Relaxed structures: Nb3Sb

In Nb3Sb, every Nb atom was replaced by Ti or V. Each began in the structure of Nb3Sb, and the atoms and the lattice relaxed within its symmetry.

Nb3Sb (Pm-3n), relaxed in PBEsol (VASP):
{"group": "Pm-3n", "cell": {"a": 5.236}, "sites": [["Nb", "6c", 0, 0.5, 0.25], ["Sb", "2a", 0, 0, 0]]}

Ti3Sb (Pm-3n), relaxed in PBEsol (VASP):
{"group": "Pm-3n", "cell": {"a": 5.153}, "sites": [["Sb", "2a", 0, 0, 0], ["Ti", "6c", 0, 0.5, 0.25]]}

V3Sb (Pm-3n), relaxed in PBEsol (VASP):
{"group": "Pm-3n", "cell": {"a": 4.874}, "sites": [["Sb", "2a", 0, 0, 0], ["V", "6c", 0, 0.5, 0.25]]}

V3Sb (Pm-3n), held on the lattice of Nb3Sb, relaxed in PBEsol (VASP):
{"group": "Pm-3n", "cell": {"a": 5.236}, "sites": [["Sb", "2a", 0, 0, 0], ["V", "6c", 0, 0.5, 0.25]]}

V3Sb (Pm-3n), held on the lattice of Nb3Sb, relaxed in PBE (Quantum ESPRESSO):
{"group": "Pm-3n", "cell": {"a": 5.294}, "sites": [["Sb", "2a", 0, 0, 0], ["V", "6c", 0, 0.5, 0.25]]}
